Relaxed structures: Na2OsO4

Biaxial strain was applied to Na2OsO4 in the (0001) plane. Positive strain is tensile. Indices refer to the conventional cell of the ordered crystal (P-62m). The atoms and the rest of the lattice relaxed, so that the only stress is the imposed one.

Na2OsO4 (P-62m), unstable to distortion according to a learned potential, relaxed in PBE (VASP):
{"group": "P-62m", "cell": {"a": 9.696, "c": 3.199}, "sites": [["Na", "1a", 0, 0, 0], ["Na", "2d", "1/3", "2/3", 0.5], ["Na", "3g", 0, 0.6904, 0.5], ["O", "3g", 0, 0.1934, 0.5], ["O", "3g", 0, 0.4541, 0.5], ["O", "6j", 0.2153, 0.4317, 0], ["Os", "3f", 0, 0.3275, 0]]}

Na2OsO4 (P-62m), -1.2% biaxial strain in the (0001) plane, relaxed in PBE (VASP):
{"group": "P-62m", "cell": {"a": 9.58, "c": 3.211}, "sites": [["Na", "1a", 0, 0, 0], ["Na", "2d", "1/3", "2/3", 0.5], ["Na", "3g", 0, 0.6932, 0.5], ["O", "3g", 0, 0.1932, 0.5], ["O", "3g", 0, 0.4557, 0.5], ["O", "6j", 0.2155, 0.7824, 0], ["Os", "3f", 0, 0.3285, 0]]}

Na2OsO4 (P-62m), -2.4% biaxial strain in the (0001) plane, relaxed in PBE (VASP):
{"group": "P-62m", "cell": {"a": 9.463, "c": 3.224}, "sites": [["Na", "1a", 0, 0, 0], ["Na", "2d", "1/3", "2/3", 0.5], ["Na", "3g", 0, 0.6956, 0.5], ["O", "3g", 0, 0.193, 0.5], ["O", "3g", 0, 0.4571, 0.5], ["O", "6j", 0.2146, 0.7801, 0], ["Os", "3f", 0, 0.3293, 0]]}

Na2OsO4 (P-62m), -3.6% biaxial strain in the (0001) plane, relaxed in PBE (VASP):
{"group": "P-62m", "cell": {"a": 9.347, "c": 3.239}, "sites": [["Na", "1a", 0, 0, 0], ["Na", "2d", "1/3", "2/3", 0.5], ["Na", "3g", 0, 0.6979, 0.5], ["O", "3g", 0, 0.1928, 0.5], ["O", "3g", 0, 0.4585, 0.5], ["O", "6j", 0.2135, 0.7777, 0], ["Os", "3f", 0, 0.3301, 0]]}

Na2OsO4 (P-62m), -3.6% biaxial strain in the (0001) plane, other dimensions held, relaxed in PBE (VASP):
{"group": "P-62m", "cell": {"a": 9.347, "c": 3.199}, "sites": [["Na", "1a", 0, 0, 0], ["Na", "2d", "1/3", "2/3", 0.5], ["Na", "3g", 0, 0.6984, 0.5], ["O", "3g", 0, 0.1919, 0.5], ["O", "3g", 0, 0.4598, 0.5], ["O", "6j", 0.2138, 0.7775, 0], ["Os", "3f", 0, 0.3304, 0]]}
